Relaxed structures: Hf3SiC

Biaxial strain was applied to Hf3SiC in the (001) plane. Positive strain is tensile. Indices refer to the conventional cell of the ordered crystal (Cmcm). The atoms and the rest of the lattice relaxed, so that the only stress is the imposed one.

Hf3SiC (Cmcm), relaxed in r2SCAN (VASP):
{"group": "Cmcm", "cell": {"a": 3.42, "b": 11.033, "c": 8.664}, "sites": [["C", "4a", 0, 0, 0], ["Hf", "4c", 0, 0.0565, 0.25], ["Hf", "8f", 0, 0.3685, 0.0514], ["Si", "4c", 0, 0.2517, 0.75]]}

Hf3SiC (Cmcm), relaxed in PBEsol (Quantum ESPRESSO):
{"group": "Cmcm", "cell": {"a": 3.392, "b": 10.979, "c": 8.65}, "sites": [["C", "4a", 0, 0, 0], ["Hf", "4c", 0, 0.0555, 0.75], ["Hf", "8f", 0, 0.3685, 0.5509], ["Si", "4c", 0, 0.2512, 0.25]]}

Hf3SiC (Cmcm), -0.8% biaxial strain in the (001) plane, relaxed in r2SCAN (VASP):
{"group": "Cmcm", "cell": {"a": 3.392, "b": 10.946, "c": 8.708}, "sites": [["C", "4a", 0, 0, 0], ["Hf", "4c", 0, 0.0553, 0.75], ["Hf", "8f", 0, 0.368, 0.5513], ["Si", "4c", 0, 0.2515, 0.25]]}

Hf3SiC (Cmcm), -0.8% biaxial strain in the (001) plane, relaxed in PBEsol (Quantum ESPRESSO):
{"group": "Cmcm", "cell": {"a": 3.365, "b": 10.891, "c": 8.695}, "sites": [["C", "4a", 0, 0, 0], ["Hf", "4c", 0, 0.0543, 0.75], ["Hf", "8f", 0, 0.3679, 0.5508], ["Si", "4c", 0, 0.2511, 0.25]]}

Hf3SiC (Cmcm), -1.6% biaxial strain in the (001) plane, relaxed in r2SCAN (VASP):
{"group": "Cmcm", "cell": {"a": 3.365, "b": 10.858, "c": 8.754}, "sites": [["C", "4a", 0, 0, 0], ["Hf", "4c", 0, 0.0541, 0.25], ["Hf", "8f", 0, 0.3675, 0.0513], ["Si", "4c", 0, 0.2514, 0.75]]}

Hf3SiC (Cmcm), -1.6% biaxial strain in the (001) plane, relaxed in PBEsol (Quantum ESPRESSO):
{"group": "Cmcm", "cell": {"a": 3.338, "b": 10.803, "c": 8.742}, "sites": [["C", "4a", 0, 0, 0], ["Hf", "4c", 0, 0.053, 0.75], ["Hf", "8f", 0, 0.3673, 0.5508], ["Si", "4c", 0, 0.251, 0.25]]}

Hf3SiC (Cmcm), -2.4% biaxial strain in the (001) plane, relaxed in r2SCAN (VASP):
{"group": "Cmcm", "cell": {"a": 3.337, "b": 10.77, "c": 8.802}, "sites": [["C", "4a", 0, 0, 0], ["Hf", "4c", 0, 0.053, 0.75], ["Hf", "8f", 0, 0.3669, 0.5513], ["Si", "4c", 0, 0.2512, 0.25]]}

Hf3SiC (Cmcm), -2.4% biaxial strain in the (001) plane, relaxed in PBEsol (Quantum ESPRESSO):
{"group": "Cmcm", "cell": {"a": 3.311, "b": 10.715, "c": 8.792}, "sites": [["C", "4a", 0, 0, 0], ["Hf", "4c", 0, 0.0518, 0.75], ["Hf", "8f", 0, 0.3667, 0.5508], ["Si", "4c", 0, 0.2509, 0.25]]}

Hf3SiC (Cmcm), -2.4% biaxial strain in the (001) plane, other dimensions held, relaxed in r2SCAN (VASP):
{"group": "Cmcm", "cell": {"a": 3.337, "b": 10.77, "c": 8.664}, "sites": [["C", "4a", 0, 0, 0], ["Hf", "4c", 0, 0.0543, 0.75], ["Hf", "8f", 0, 0.367, 0.551], ["Si", "4c", 0, 0.2511, 0.25]]}

Hf3SiC (Cmcm), -2.4% biaxial strain in the (001) plane, other dimensions held, relaxed in PBEsol (Quantum ESPRESSO):
{"group": "Cmcm", "cell": {"a": 3.311, "b": 10.715, "c": 8.65}, "sites": [["C", "4a", 0, 0, 0], ["Hf", "4c", 0, 0.0534, 0.75], ["Hf", "8f", 0, 0.3667, 0.5506], ["Si", "4c", 0, 0.2508, 0.25]]}
